Monoclinic TaNbAsP from first principles

The starting structure is that of NbP (I4_1md), with 1/2 of the P replaced by As and 1/2 of the Nb replaced by Ta in one ordered arrangement.

We optimised the atoms and lattice with plane-wave PBE in VASP, keeping the symmetry. For comparison we relaxed it with the machine-learned potential PET-MAD-S 1.6+D3(BJ).

Computing times, on virtual CPUs of a shared server
Method | k-points | One run
PBE (VASP) | 5×5×4 | 1.9 min on 1 CPU
r2SCAN (VASP) | 5×5×4 | 5 min on 1 CPU
PET-MAD-S 1.6+D3(BJ) | n/a | under 1 s on 1 CPU
One run is the wall time to compute the 8-atom cell from scratch, at fixed geometry with those k-points, plus any analysis of its bands, orbitals and charges, which differs between methods.

The formation energy's elemental references include orthorhombic P.

{"space_group": "Pc (No. 7)", "abc_angstrom": [4.826, 4.818, 6.261], "angles": [90, 112.62, 90], "sites": [["P", "2a", 0.5783, 0.3727, 0.1631], ["As", "2a", 0.0875, 0.1227, 0.6673], ["Nb", "2a", 0.992, 0.6202, 0.4988], ["Ta", "2a", 0.5075, 0.1315, 0.5013]]}

Ta has 3 As at 2.58 to 2.61 and 3 P at 2.55 to 2.60 Å; Nb has 3 As at 2.59 to 2.61 and 3 P at 2.57 to 2.61 Å.

Formation energy (eV/atom): PBE gives −0.784, PET-MAD-S 1.6+D3(BJ) gives −0.917
Bulk modulus (GPa): PBE gives 182, PET-MAD-S 1.6+D3(BJ) gives 171

At 0 K, PBE finds no imaginary vibration at the zone centre.